Relaxed structures: TiV2

In TiV2, every V atom was replaced by Nb or Ta. Each began in the structure of TiV2, and the atoms and the lattice relaxed within its symmetry.

TiV2 (I4/mmm), relaxed in AM05 (VASP):
{"group": "I4/mmm", "cell": {"a": 3.033, "c": 9.246}, "sites": [["Ti", "2a", 0, 0, 0], ["V", "4e", 0, 0, 0.3173]]}

TiV2 (I4/mmm), relaxed in N12 (VASP):
{"group": "I4/mmm", "cell": {"a": 3.031, "c": 9.238}, "sites": [["Ti", "2a", 0, 0, 0], ["V", "4e", 0, 0, 0.3205]]}

TiV2 (I4/mmm), relaxed in r2SCAN+SOC (our DFT code):
{"group": "I4/mmm", "cell": {"a": 3.069, "c": 9.3}, "sites": [["Ti", "2a", 0, 0, 0], ["V", "4e", 0, 0, 0.3154]]}

TiV2 (I4/mmm), relaxed in HSE06 (our DFT code):
{"group": "I4/mmm", "cell": {"a": 3.084, "c": 9.173}, "sites": [["Ti", "2a", 0, 0, 0], ["V", "4e", 0, 0, 0.3119]]}

TiNb2 (I4/mmm), relaxed in AM05 (VASP):
{"group": "I4/mmm", "cell": {"a": 3.276, "c": 9.638}, "sites": [["Nb", "4e", 0, 0, 0.3298], ["Ti", "2a", 0, 0, 0]]}

TiNb2 (I4/mmm), relaxed in N12 (VASP):
{"group": "I4/mmm", "cell": {"a": 3.276, "c": 9.665}, "sites": [["Nb", "4e", 0, 0, 0.3302], ["Ti", "2a", 0, 0, 0]]}

TiNb2 (I4/mmm), relaxed in HSE06 (our DFT code):
{"group": "I4/mmm", "cell": {"a": 3.307, "c": 9.647}, "sites": [["Nb", "4e", 0, 0, 0.3261], ["Ti", "2a", 0, 0, 0]]}

TiTa2 (I4/mmm), relaxed in r2SCAN (our DFT code):
{"group": "I4/mmm", "cell": {"a": 3.332, "c": 9.591}, "sites": [["Ta", "4e", 0, 0, 0.3291], ["Ti", "2a", 0, 0, 0]]}

TiTa2 (I4/mmm), relaxed in AM05 (VASP):
{"group": "I4/mmm", "cell": {"a": 3.278, "c": 9.612}, "sites": [["Ta", "4e", 0, 0, 0.3305], ["Ti", "2a", 0, 0, 0]]}

TiTa2 (I4/mmm), relaxed in N12 (VASP):
{"group": "I4/mmm", "cell": {"a": 3.269, "c": 9.693}, "sites": [["Ta", "4e", 0, 0, 0.3324], ["Ti", "2a", 0, 0, 0]]}

TiTa2 (I4/mmm), relaxed in HSE06 (our DFT code) (doubtful: it relaxed to a cell whose proportions differ from the given one's by over 8%):
{"group": "I4/mmm", "cell": {"a": 3.44, "c": 9.079}, "sites": [["Ta", "4e", 0, 0, 0.3283], ["Ti", "2a", 0, 0, 0]]}

TiTa2 (I4/mmm), held on the lattice of TiV2, relaxed in r2SCAN (our DFT code):
{"group": "I4/mmm", "cell": {"a": 3.069, "c": 9.298}, "sites": [["Ta", "4e", 0, 0, 0.3348], ["Ti", "2a", 0, 0, 0]]}

TiTa2 (I4/mmm), held on the lattice of TiV2, relaxed in PBEsol (our DFT code):
{"group": "I4/mmm", "cell": {"a": 3.033, "c": 9.245}, "sites": [["Ta", "4e", 0, 0, 0.3356], ["Ti", "2a", 0, 0, 0]]}

TiTa2 (I4/mmm), held on the lattice of TiV2, relaxed in AM05 (VASP):
{"group": "I4/mmm", "cell": {"a": 3.033, "c": 9.247}, "sites": [["Ta", "4e", 0, 0, 0.3355], ["Ti", "2a", 0, 0, 0]]}

TiTa2 (I4/mmm), held on the lattice of TiV2, relaxed in N12 (VASP):
{"group": "I4/mmm", "cell": {"a": 3.031, "c": 9.238}, "sites": [["Ta", "4e", 0, 0, 0.3366], ["Ti", "2a", 0, 0, 0]]}

TiTa2 (I4/mmm), held on the lattice of TiV2, relaxed in HSE06 (our DFT code):
{"group": "I4/mmm", "cell": {"a": 3.084, "c": 9.173}, "sites": [["Ta", "4e", 0, 0, 0.3335], ["Ti", "2a", 0, 0, 0]]}
